Relaxed structures: CaH4ZnO4

Biaxial strain was applied to a sheet of CaH4ZnO4 in its plane. Positive strain is tensile. Only the atoms relaxed in the strained cells.

A sheet of CaH4ZnO4, -1% biaxial strain in its plane, relaxed in PBE (VASP):
10
Lattice="0 -5.8523 0 3.3978 0 0 0 0 17.0414" pbc="T T F"
H 0 -1.617 6.442
H 1.699 -5.216 6.485
O 1.699 -4.987 7.427
O 0 -1.804 7.391
Ca 1.699 -2.926 8.521
Zn 0 0 8.521
O 1.699 -0.865 9.615
O 0 -4.049 9.65
H 0 -4.235 10.6
H 1.699 -0.636 10.556

A sheet of CaH4ZnO4, -0.5% biaxial strain in its plane, relaxed in PBE (VASP):
10
Lattice="0 -5.8818 0 3.4149 0 0 0 0 17.0414" pbc="T T F"
H 1.707 -5.236 6.488
H 0 -1.626 6.45
O 1.707 -5.012 7.431
O 0 -1.811 7.4
Ca 1.707 -2.941 8.521
Zn 0 0 8.521
O 0 -4.071 9.641
O 1.707 -0.87 9.611
H 0 -4.256 10.591
H 1.707 -0.645 10.553

A sheet of CaH4ZnO4, +0.5% biaxial strain in its plane, relaxed in PBE (VASP):
10
Lattice="0 -5.9409 0 3.4493 0 0 0 0 17.0414" pbc="T T F"
H 1.725 -5.278 6.494
H 0 -1.644 6.467
O 1.725 -5.061 7.439
O 0 -1.826 7.418
Ca 1.725 -2.97 8.521
Zn 0 0 8.521
O 0 -4.115 9.623
O 1.725 -0.88 9.603
H 1.725 -0.663 10.548
H 0 -4.296 10.574

A sheet of CaH4ZnO4, +1% biaxial strain in its plane, relaxed in PBE (VASP):
10
Lattice="0 -5.9705 0 3.4664 0 0 0 0 17.0414" pbc="T T F"
H 1.733 -5.298 6.496
H 0 -1.654 6.475
O 1.733 -5.086 7.443
O 0 -1.833 7.427
Ca 1.733 -2.985 8.521
Zn 0 0 8.521
O 0 -4.137 9.615
O 1.733 -0.884 9.599
H 1.733 -0.673 10.545
H 0 -4.316 10.566
